Computed properties of GeCO4 (P2)

GeCO4 was modelled from SiCO4 (P2; itself made from SiO2 by substitution) by replacing Si by Ge.

Method
We optimised the atoms and lattice with plane-wave PBEsol in our DFT code, keeping the symmetry. We then ran the hybrid HSE06@PBE (GPAW) on the result. For comparison we relaxed it with the machine-learned potential SevenNet-0.

Computing times, on virtual CPUs of a shared Intel Xeon (Granite Rapids) server
Method | k-points | One run
PBEsol (our DFT code) | 5×5×3 | 99 s on 1 CPU
HSE06@PBE (GPAW) | 3×3×2 | not given
SevenNet-0 | n/a | under 1 s on 1 CPU
One run is the wall time to compute the 18-atom cell from scratch, at fixed geometry with those k-points, plus any analysis of its bands, orbitals and charges, which differs between methods.

The formation energy's elemental references include diamond-cubic C.

Structure
The crystal is monoclinic, P2 (No. 3), with a = 5.057 Å, b = 4.377 Å, c = 8.253 Å, β = 91.4°. Its sites are C 2e (0.724, 0.715, 0.235), 1a (0, 0.546, 0); O 2e (0.199, 0.290, 0.383), 2e (0.224, 0.841, 0.615), 2e (0.493, 0.849, 0.169), 2e (0.056, 0.751, 0.869), 2e (0.681, 0.411, 0.260), 2e (0.216, 0.363, 0.035); Ge 2e (0.381, 0.226, 0.211), 1b (0, 0.061, 1/2). Ge has 4 O at 1.73 to 1.78 Å; C has 4 O at 1.36 to 1.44 Å.

Stability
At 0 K, PBEsol finds no imaginary vibration at the zone centre.

Properties
Property | Method and value
Band gap (eV) | PBEsol gives 3.80, HSE06@PBE gives 5.89
Formation energy (eV/atom) | PBEsol gives −1.278, SevenNet-0 gives −1.257
Volume per atom (Å³) | PBEsol gives 10.15, SevenNet-0 gives 10.58
Bulk modulus (GPa) | SevenNet-0 gives 76
Harmonic-mean electron mass (m_e) | PBEsol gives 0.624
Highest TO phonon at Γ (cm⁻¹) | PBEsol gives 1161, SevenNet-0 gives 1158

In PBEsol the gap is nearly direct; the valence edge is mainly O p; the conduction edge is mainly Ge s, O p and O s.